Relaxed structures: Sr3Zn8Ga3

One point defect at a time was put into Sr3Zn8Ga3: Zn vacancy (6-fold site); Ga vacancy (5-fold site); Sr vacancy (next to 4 Ga and 12 Zn). The perfect cell has 28 atoms. Its lattice was held, and the atoms relaxed.

Sr3Zn8Ga3 (P-1), relaxed in r2SCAN+D4:
{"group": "P-1", "cell": {"a": 4.451, "b": 8.352, "c": 8.457, "alpha": 67.69, "beta": 74.74, "gamma": 74.55}, "sites": [["Ga", "1g", 0, 0.5, 0.5], ["Ga", "2i", 0.3381, 0.0263, 0.2972], ["Sr", "1a", 0, 0, 0], ["Sr", "2i", 0.3026, 0.6977, 0.6972], ["Zn", "2i", 0.1324, 0.5871, 0.1483], ["Zn", "2i", 0.1385, 0.1384, 0.5847], ["Zn", "2i", 0.3374, 0.3094, 0.0158], ["Zn", "2i", 0.4997, 0.7059, 0.2933]]}

A neutral Zn vacancy (6-fold site) in Sr3Zn8Ga3 (P-1), 28-atom cell, relaxed in r2SCAN:
27
Lattice="-8.0864 -2.2351 -0.024 -2.7108 2.2351 -7.7364 0 -8.9402 0" pbc="T T T"
Zn -8.199 -6.697 -7.641
Sr -2.742 -2.263 -7.556
Zn -8.224 -2.247 -7.622
Zn -5.645 -6.692 -6.637
Zn -5.649 -2.246 -6.508
Zn -4.266 0.098 -5.569
Zn -4.311 -4.547 -5.527
Ga -9.769 -2.202 -5.458
Sr -7.483 -8.929 -5.39
Ga -9.771 -6.747 -5.411
Sr -7.561 -4.485 -5.367
Zn -2.714 -6.713 -4.556
Ga -5.391 -6.694 -3.9
Ga -5.571 -2.254 -3.812
Zn -8.224 -2.247 -3.275
Zn -8.134 -6.703 -3.174
Sr -3.231 -4.378 -2.478
Sr -3.264 -0.101 -2.493
Zn -6.526 -8.888 -2.261
Ga -1.059 -6.704 -2.299
Zn -6.407 -4.509 -2.271
Ga -0.849 -2.241 -2.151
Zn -5.146 -6.7 -1.201
Zn -5.078 -2.248 -1.168
Zn -2.628 -6.698 -0.169
Zn -2.569 -2.238 -0.161
Sr -8.033 -11.127 -0.062

A neutral Zn vacancy (6-fold site) in Sr3Zn8Ga3 (P-1), 28-atom cell, relaxed in PBEsol:
27
Lattice="-8.0029 -2.2189 -0.0208 -2.6799 2.2186 -7.6502 -0.0002 -8.8747 0" pbc="T T T"
Zn -8.115 -6.653 -7.541
Zn -8.167 -2.223 -7.535
Sr -2.729 -2.25 -7.445
Zn -5.603 -6.647 -6.559
Zn -5.658 -2.227 -6.535
Zn -4.252 0.055 -5.456
Zn -4.286 -4.486 -5.426
Ga -9.667 -2.203 -5.36
Sr -7.42 -8.866 -5.335
Ga -9.664 -6.677 -5.315
Sr -7.478 -4.449 -5.323
Zn -2.699 -6.661 -4.479
Ga -5.336 -6.648 -3.861
Ga -5.415 -2.228 -3.862
Zn -8.047 -2.228 -3.215
Zn -7.997 -6.654 -3.121
Sr -3.183 -4.352 -2.424
Sr -3.212 -0.093 -2.444
Ga -1.042 -6.657 -2.285
Zn -6.332 -4.45 -2.275
Zn -6.446 -8.852 -2.245
Ga -0.849 -2.222 -2.144
Zn -5.108 -6.653 -1.187
Zn -5.057 -2.226 -1.186
Zn -2.594 -6.662 -0.176
Zn -2.548 -2.211 -0.162
Sr -7.973 -11.046 -0.023

A neutral Zn vacancy (6-fold site) in Sr3Zn8Ga3 (P-1), 28-atom cell, relaxed in r2SCAN+D4:
27
Lattice="-8.05 -2.2254 -0.0206 -2.6955 2.2254 -7.701 0 -8.9017 0" pbc="T T T"
Zn -8.16 -6.67 -7.603
Zn -8.193 -2.234 -7.587
Sr -2.731 -2.255 -7.512
Zn -5.622 -6.664 -6.6
Zn -5.642 -2.236 -6.509
Zn -4.299 -4.511 -5.484
Zn -4.256 0.076 -5.523
Sr -7.455 -8.891 -5.366
Ga -9.726 -6.712 -5.374
Ga -9.725 -2.196 -5.421
Sr -7.528 -4.465 -5.347
Zn -2.703 -6.683 -4.525
Ga -5.365 -6.666 -3.883
Ga -5.512 -2.241 -3.828
Zn -8.079 -6.673 -3.152
Zn -8.156 -2.237 -3.25
Sr -3.209 -4.359 -2.458
Sr -3.24 -0.1 -2.475
Zn -6.493 -8.862 -2.253
Ga -1.05 -6.676 -2.287
Zn -6.375 -4.479 -2.269
Ga -0.844 -2.231 -2.143
Zn -5.129 -6.672 -1.2
Zn -5.069 -2.235 -1.178
Zn -2.613 -6.674 -0.169
Zn -2.559 -2.224 -0.159
Sr -8.005 -11.079 -0.044

A neutral Ga vacancy (5-fold site) in Sr3Zn8Ga3 (P-1), 28-atom cell, relaxed in r2SCAN:
27
Lattice="-8.0864 -2.2351 -0.024 -2.7108 2.2351 -7.7364 0 -8.9402 0" pbc="T T T"
Sr -10.78 -0.077 -7.753
Zn -8.239 -6.705 -7.605
Zn -8.135 -2.226 -7.634
Zn -5.681 -6.682 -6.57
Zn -5.549 -2.256 -6.494
Zn -4.307 -4.583 -5.505
Zn -4.325 0.078 -5.491
Ga -9.796 -6.646 -5.439
Sr -7.565 -4.46 -5.369
Ga -9.797 -2.305 -5.385
Sr -7.608 -8.955 -5.325
Zn -3.074 -2.25 -4.856
Zn -2.73 -6.706 -4.506
Ga -5.37 -6.725 -3.857
Ga -5.458 -2.21 -3.785
Zn -7.993 -6.678 -3.287
Zn -8.039 -2.281 -3.211
Sr -3.15 -4.378 -2.397
Sr -3.161 -0.09 -2.375
Zn -6.433 -8.937 -2.272
Ga -0.981 -6.715 -2.267
Zn -6.534 -4.455 -2.32
Zn -5.039 -6.707 -1.173
Zn -5.116 -2.224 -1.151
Sr -8.028 -6.588 -0.182
Zn -2.532 -6.682 -0.139
Zn -2.802 -2.247 -0.014

A neutral Ga vacancy (5-fold site) in Sr3Zn8Ga3 (P-1), 28-atom cell, relaxed in PBEsol:
27
Lattice="-8.0029 -2.2189 -0.0208 -2.6799 2.2186 -7.6502 -0.0002 -8.8747 0" pbc="T T T"
Sr -2.679 2.143 -7.633
Zn -8.152 -6.659 -7.514
Zn -8.057 -2.207 -7.536
Zn -5.636 -6.631 -6.502
Zn -5.516 -2.244 -6.441
Ga -9.685 -6.609 -5.382
Zn -4.277 -4.532 -5.418
Zn -4.289 0.069 -5.399
Sr -7.518 -8.889 -5.267
Sr -7.484 -4.428 -5.32
Ga -9.677 -2.276 -5.327
Zn -2.979 -2.231 -4.77
Zn -2.692 -6.655 -4.441
Ga -5.311 -6.671 -3.818
Ga -5.383 -2.203 -3.771
Zn -7.916 -6.618 -3.251
Zn -7.95 -2.279 -3.171
Sr -3.123 -4.349 -2.359
Zn -6.364 -8.868 -2.256
Ga -0.974 -6.666 -2.255
Zn -6.473 -4.428 -2.297
Sr -3.132 -0.089 -2.34
Zn -4.986 -6.658 -1.155
Zn -5.082 -2.209 -1.146
Sr -7.957 -6.541 -0.171
Zn -2.503 -6.637 -0.147
Zn -2.755 -2.229 -0.025

A neutral Ga vacancy (5-fold site) in Sr3Zn8Ga3 (P-1), 28-atom cell, relaxed in r2SCAN+D4:
27
Lattice="-8.05 -2.2254 -0.0206 -2.6955 2.2254 -7.701 0 -8.9017 0" pbc="T T T"
Sr -10.732 -0.081 -7.714
Zn -8.2 -6.677 -7.568
Zn -8.092 -2.216 -7.595
Zn -5.654 -6.654 -6.537
Zn -5.524 -2.247 -6.463
Zn -4.289 -4.56 -5.473
Zn -4.306 0.077 -5.457
Ga -9.748 -6.619 -5.412
Ga -9.747 -2.293 -5.356
Sr -7.572 -8.916 -5.3
Sr -7.529 -4.441 -5.345
Zn -3.05 -2.239 -4.83
Zn -2.719 -6.677 -4.483
Ga -5.346 -6.693 -3.837
Ga -5.43 -2.203 -3.77
Zn -7.962 -6.645 -3.27
Zn -8.004 -2.275 -3.195
Sr -3.134 -4.357 -2.385
Sr -3.142 -0.093 -2.359
Zn -6.4 -8.896 -2.265
Ga -0.975 -6.685 -2.256
Zn -6.505 -4.439 -2.309
Zn -5.015 -6.679 -1.169
Zn -5.096 -2.214 -1.147
Sr -7.991 -6.557 -0.176
Zn -2.519 -6.654 -0.14
Zn -2.784 -2.238 -0.016

A neutral Sr vacancy (next to 4 Ga and 12 Zn) in Sr3Zn8Ga3 (P-1), 28-atom cell, relaxed in r2SCAN:
{"group": "P-1", "cell": {"a": 8.39, "b": 8.497, "c": 8.94, "alpha": 105.25, "beta": 105.45, "gamma": 103.89}, "sites": [["Ga", "2i", 0.0219, 0.699, 0.1778], ["Ga", "2i", 0.0247, 0.6933, 0.6789], ["Ga", "2i", 0.4952, 0.4898, 0.7482], ["Sr", "1b", 0, 0, 0.5], ["Sr", "2i", 0.3059, 0.7099, 0.0005], ["Sr", "2i", 0.3096, 0.7019, 0.5056], ["Zn", "2i", 0.1439, 0.4189, 0.643], ["Zn", "2i", 0.1485, 0.3824, 0.1333], ["Zn", "2i", 0.2861, 0.991, 0.8226], ["Zn", "2i", 0.2863, 0.2886, 0.4035], ["Zn", "2i", 0.3009, 0.3087, 0.8956], ["Zn", "2i", 0.3078, 0.9809, 0.3225], ["Zn", "2i", 0.355, 0.1567, 0.1296], ["Zn", "2i", 0.4141, 0.145, 0.6421]]}

A neutral Sr vacancy (next to 4 Ga and 12 Zn) in Sr3Zn8Ga3 (P-1), 28-atom cell, relaxed in PBEsol:
{"group": "P-1", "cell": {"a": 8.305, "b": 8.404, "c": 8.875, "alpha": 105.31, "beta": 105.5, "gamma": 103.83}, "sites": [["Ga", "2i", 0.0239, 0.6955, 0.1784], ["Ga", "2i", 0.0274, 0.6943, 0.68], ["Ga", "2i", 0.4967, 0.4937, 0.7484], ["Sr", "1b", 0, 0, 0.5], ["Sr", "2i", 0.3041, 0.7041, 0.0004], ["Sr", "2i", 0.3078, 0.6984, 0.503], ["Zn", "2i", 0.1455, 0.4169, 0.6419], ["Zn", "2i", 0.1476, 0.3812, 0.1327], ["Zn", "2i", 0.2886, 0.2889, 0.4004], ["Zn", "2i", 0.3003, 0.3034, 0.8956], ["Zn", "2i", 0.3021, 0.9858, 0.8226], ["Zn", "2i", 0.3101, 0.979, 0.323], ["Zn", "2i", 0.3675, 0.1515, 0.1303], ["Zn", "2i", 0.4147, 0.1476, 0.6414]]}

A neutral Sr vacancy (next to 4 Ga and 12 Zn) in Sr3Zn8Ga3 (P-1), 28-atom cell, relaxed in r2SCAN+D4:
{"group": "P-1", "cell": {"a": 8.352, "b": 8.457, "c": 8.902, "alpha": 105.26, "beta": 105.45, "gamma": 103.85}, "sites": [["Ga", "2i", 0.0223, 0.6983, 0.1779], ["Ga", "2i", 0.0249, 0.6938, 0.6792], ["Ga", "2i", 0.4956, 0.4906, 0.7481], ["Sr", "1b", 0, 0, 0.5], ["Sr", "2i", 0.3059, 0.7097, 0.0005], ["Sr", "2i", 0.3094, 0.7019, 0.5056], ["Zn", "2i", 0.1441, 0.4188, 0.6428], ["Zn", "2i", 0.148, 0.3829, 0.1332], ["Zn", "2i", 0.2873, 0.2894, 0.4034], ["Zn", "2i", 0.288, 0.9905, 0.8227], ["Zn", "2i", 0.3012, 0.3087, 0.896], ["Zn", "2i", 0.3078, 0.9806, 0.3224], ["Zn", "2i", 0.356, 0.1559, 0.1296], ["Zn", "2i", 0.4142, 0.1455, 0.6421]]}
